Relaxed structures: MnAu12Ag3

One point defect at a time was put into MnAu12Ag3: Ag vacancy (site 1 of 2); Au vacancy (site 2 of 5); Mn-on-Au antisite (site 3 of 5). The perfect cell has 32 atoms. Its lattice was held, and the atoms relaxed.

MnAu12Ag3 (P4/mmm), spin-polarized, relaxed in r2SCAN:
{"group": "P4/mmm", "cell": {"a": 4.123, "c": 16.337}, "sites": [["Ag", "1b", 0, 0, 0.5], ["Ag", "2g", 0, 0, 0.2491], ["Au", "1c", 0.5, 0.5, 0], ["Au", "1d", 0.5, 0.5, 0.5], ["Au", "2h", 0.5, 0.5, 0.2485], ["Au", "4i", 0, 0.5, 0.1217], ["Au", "4i", 0, 0.5, 0.3743], ["Mn", "1a", 0, 0, 0]]}

MnAu12Ag3 (P4/mmm), spin-polarized, relaxed in PBEsol:
{"group": "P4/mmm", "cell": {"a": 4.069, "c": 16.216}, "sites": [["Ag", "1b", 0, 0, 0.5], ["Ag", "2g", 0, 0, 0.2487], ["Au", "1c", 0.5, 0.5, 0], ["Au", "1d", 0.5, 0.5, 0.5], ["Au", "2h", 0.5, 0.5, 0.248], ["Au", "4i", 0, 0.5, 0.1213], ["Au", "4i", 0, 0.5, 0.3741], ["Mn", "1a", 0, 0, 0]]}

A neutral Ag vacancy (site 1 of 2) in MnAu12Ag3 (P4/mmm), 32-atom cell, spin-polarized, relaxed in r2SCAN:
{"group": "I4/mmm", "cell": {"a": 5.831, "c": 32.674}, "sites": [["Ag", "2b", 0, 0, 0.5], ["Ag", "4e", 0, 0, 0.1248], ["Ag", "4e", 0, 0, 0.3759], ["Au", "4c", 0, 0.5, 0], ["Au", "4d", 0, 0.5, 0.25], ["Au", "8g", 0, 0.5, 0.1242], ["Au", "16m", 0.2458, 0.2458, 0.0609], ["Au", "16m", 0.2496, 0.2496, 0.3115], ["Mn", "4e", 0, 0, 0.2498]]}

A neutral Ag vacancy (site 1 of 2) in MnAu12Ag3 (P4/mmm), 32-atom cell, spin-polarized, relaxed in PBEsol:
{"group": "I4/mmm", "cell": {"a": 5.754, "c": 32.432}, "sites": [["Ag", "2b", 0, 0, 0.5], ["Ag", "4e", 0, 0, 0.1249], ["Ag", "4e", 0, 0, 0.3755], ["Au", "4c", 0, 0.5, 0], ["Au", "4d", 0, 0.5, 0.25], ["Au", "8g", 0, 0.5, 0.1246], ["Au", "16m", 0.2464, 0.2464, 0.0611], ["Au", "16m", 0.2498, 0.2498, 0.3112], ["Mn", "4e", 0, 0, 0.2499]]}

A neutral Au vacancy (site 2 of 5) in MnAu12Ag3 (P4/mmm), 32-atom cell, spin-polarized, relaxed in r2SCAN:
{"group": "I4/mmm", "cell": {"a": 5.831, "c": 32.674}, "sites": [["Ag", "4c", 0, 0.5, 0], ["Ag", "8g", 0, 0.5, 0.1243], ["Au", "2a", 0, 0, 0], ["Au", "4e", 0, 0, 0.1263], ["Au", "4e", 0, 0, 0.2498], ["Au", "4e", 0, 0, 0.3755], ["Au", "16m", 0.2471, 0.2471, 0.4385], ["Au", "16m", 0.2492, 0.2492, 0.3112], ["Mn", "4d", 0, 0.5, 0.25]]}

A neutral Au vacancy (site 2 of 5) in MnAu12Ag3 (P4/mmm), 32-atom cell, spin-polarized, relaxed in PBEsol:
{"group": "I4/mmm", "cell": {"a": 5.754, "c": 32.432}, "sites": [["Ag", "4c", 0, 0.5, 0], ["Ag", "8g", 0, 0.5, 0.1246], ["Au", "2a", 0, 0, 0], ["Au", "4e", 0, 0, 0.1264], ["Au", "4e", 0, 0, 0.2499], ["Au", "4e", 0, 0, 0.3751], ["Au", "16m", 0.2474, 0.2474, 0.4384], ["Au", "16m", 0.2494, 0.2494, 0.3109], ["Mn", "4d", 0, 0.5, 0.25]]}

A neutral Mn-on-Au antisite (site 3 of 5) in MnAu12Ag3 (P4/mmm), 32-atom cell, spin-polarized, relaxed in r2SCAN:
{"group": "I4mm", "cell": {"a": 5.831, "c": 32.674}, "sites": [["Ag", "4b", 0, 0.5, 0.1244], ["Ag", "4b", 0, 0.5, 0.2493], ["Ag", "4b", 0, 0.5, 0.3753], ["Au", "2a", 0, 0, 0.0004], ["Au", "2a", 0, 0, 0.25], ["Au", "2a", 0, 0, 0.3761], ["Au", "2a", 0, 0, 0.5003], ["Au", "2a", 0, 0, 0.6244], ["Au", "2a", 0, 0, 0.7497], ["Au", "2a", 0, 0, 0.8757], ["Au", "8c", 0.2473, 0.2473, 0.1859], ["Au", "8c", 0.2488, 0.2488, 0.062], ["Au", "8c", 0.2498, 0.2498, 0.9394], ["Au", "8c", 0.2499, 0.2499, 0.3127], ["Mn", "2a", 0, 0, 0.124], ["Mn", "4b", 0, 0.5, 0.0006]]}

A neutral Mn-on-Au antisite (site 3 of 5) in MnAu12Ag3 (P4/mmm), 32-atom cell, spin-polarized, relaxed in PBEsol:
{"group": "I4mm", "cell": {"a": 5.754, "c": 32.432}, "sites": [["Ag", "4b", 0, 0.5, 0.1242], ["Ag", "4b", 0, 0.5, 0.2492], ["Ag", "4b", 0, 0.5, 0.3756], ["Au", "2a", 0, 0, 0.0004], ["Au", "2a", 0, 0, 0.2499], ["Au", "2a", 0, 0, 0.3763], ["Au", "2a", 0, 0, 0.5006], ["Au", "2a", 0, 0, 0.624], ["Au", "2a", 0, 0, 0.7496], ["Au", "2a", 0, 0, 0.8761], ["Au", "8c", 0.2476, 0.2476, 0.1858], ["Au", "8c", 0.2484, 0.2484, 0.0618], ["Au", "8c", 0.25, 0.25, 0.8127], ["Au", "8c", 0.25, 0.25, 0.9397], ["Mn", "2a", 0, 0, 0.1242], ["Mn", "4b", 0, 0.5, 0.0006]]}
